Relaxed structures: Na2MnCl4

Films of Na2MnCl4 with (010) faces were cut to different thicknesses. Each has the bulk's composition, and bare surfaces. The in-plane lattice was held at the bulk's, and all atoms relaxed.

Na2MnCl4 (Pbam), spin-polarized, relaxed in PBE (VASP):
{"group": "Pbam", "cell": {"a": 6.967, "b": 12.048, "c": 3.872}, "sites": [["Cl", "4g", 0.1198, 0.1954, 0], ["Cl", "4h", 0.2381, 0.957, 0.5], ["Mn", "2a", 0, 0, 0], ["Na", "4h", 0.0858, 0.6807, 0.5]]}

The (010) surface of Na2MnCl4 (Pbam), 6.0 Å film, spin-polarized, relaxed in PBE (VASP):
7
Lattice="3.8722 0 0 0 6.9665 0 0 0 17.7075" pbc="T T F"
Cl 0 1.09 6.651
Na 1.936 2.789 7.121
Cl 1.936 5.345 8.051
Mn 0 0 8.854
Cl 1.936 1.622 9.657
Na 1.936 4.178 10.587
Cl 0 5.876 11.057

The (010) surface of Na2MnCl4 (Pbam), 12.0 Å film, spin-polarized, relaxed in PBE (VASP):
14
Lattice="3.8722 0 0 0 6.9665 0 0 0 23.7315" pbc="T T F"
Cl 0 1.266 6.542
Na 1.936 2.916 7.157
Cl 1.936 5.477 7.903
Mn 0 0.004 8.623
Cl 1.936 1.584 9.608
Cl 0 5.806 10.905
Na 1.936 3.847 11.432
Na 1.936 0.363 12.299
Cl 0 2.322 12.826
Cl 1.936 5.067 14.124
Mn 0 3.488 15.108
Cl 1.936 1.994 15.828
Na 1.936 6.399 16.574
Cl 0 4.749 17.189

The (010) surface of Na2MnCl4 (Pbam), 18.1 Å film, spin-polarized, relaxed in PBE (VASP):
21
Lattice="3.8722 0 0 0 6.9665 0 0 0 29.7554" pbc="T T F"
Cl 0 1.177 6.537
Na 1.936 2.879 7.097
Cl 1.936 5.396 8.114
Mn 0 0.05 8.709
Cl 1.936 1.635 9.546
Cl 0 6.028 11.058
Na 1.936 4.041 11.166
Na 1.936 0.511 12.577
Cl 0 2.542 12.58
Cl 1.936 5.117 14.263
Mn 0 3.483 14.878
Cl 1.936 1.849 15.492
Cl 0 4.425 17.175
Na 1.936 6.455 17.178
Na 1.936 2.926 18.59
Cl 0 0.938 18.698
Cl 1.936 5.332 20.209
Mn 0 6.917 21.046
Cl 1.936 1.57 21.641
Na 1.936 4.087 22.658
Cl 0 5.79 23.218
